Computed properties of Zr2MgAl (Cmmm)

Zr2MgAl was derived from Zr2ZnAl (Cmmm) by replacing Zn by Mg.

Method
The geometry is from PBEsol (our DFT code, 420 eV cutoff) under symmetry constraints. Values from the machine-learned potential PET-OMAD-S follow a separate relaxation.

Computing times, on virtual CPUs of a shared AMD EPYC server
Method | k-points | One run
PBEsol (our DFT code) | 8×8×12 | 36 s on 1 CPU
r2SCAN (our DFT code) | 8×8×12 | 52 s on 1 CPU
MS-PBEl (VASP) | 8×8×12 | not given
HSE06 (our DFT code) | 7×7×10 | 36 s on 4 CPUs
N12-SX (VASP) | 6×6×10 | not given
PET-OMAD-S | n/a | under 1 s on 1 CPU
One run is the wall time to compute the 4-atom cell from scratch, at fixed geometry with those k-points, plus any analysis of its bands, orbitals and charges, which differs between methods. N12-SX (VASP) takes its exact exchange from every second k-point along each axis.

The plasma energy is the unscreened one, from the bands' slopes on the Fermi surface, which was sampled on a fine grid of its own, and not on the k-mesh. It is not the plasmon's energy, which is shifted by transitions between bands. Among metals that have been measured, Drude fits to optical data mostly come within 10% of such values for simple and noble metals. They are up to about 40% lower for transition metals and their compounds, and lower still for strongly correlated ones. The mean over directions is a root mean square. The resistivity is only the part that phonons cause in a perfect, ordered crystal, by the Boltzmann equation with harmonic phonons and no thermal expansion. In tests, half of 74 compounds measured 1.1 to 2 times r2SCAN's value, or 1.2 to 2.1 times PBEsol's, in part from their defects. A quarter measured more, carbides often several times as much, and a few about a third less than was computed. The mean over directions is the inverse of the mean conductivity, and is near a polycrystal's value.

Structure
The crystal is orthorhombic (Cmmm). Its primitive cell in fractional coordinates:
a, b, c = 5.251, 5.251, 3.04 Å; α, β, γ = 90°, 90°, 108.02°
Al 0 0 0.5
Mg 0.5 0.5 0.5
Zr 0 0.5 0
Zr 0.5 0 0

Stability
At 0 K, PBEsol finds no imaginary vibration in a supercell of 64 atoms.

Properties
Property | Method and value
Formation energy (eV/atom) | PBEsol gives −0.188, PET-OMAD-S gives −0.185
Volume per atom (Å³) | PBEsol gives 19.93, PET-OMAD-S gives 19.90
Resistivity from phonons at 300 K (mean over directions), in μΩ cm | PBEsol gives 26.9
Drude plasma energy (mean over directions), in eV | PBEsol gives 3.93

It has no band gap in PBEsol, and the states at the Fermi level are mainly Zr d. It has none in HSE06 or N12-SX either. RPA@r2SCAN in the program VASP has no result, as it didn't converge within the allowed steps.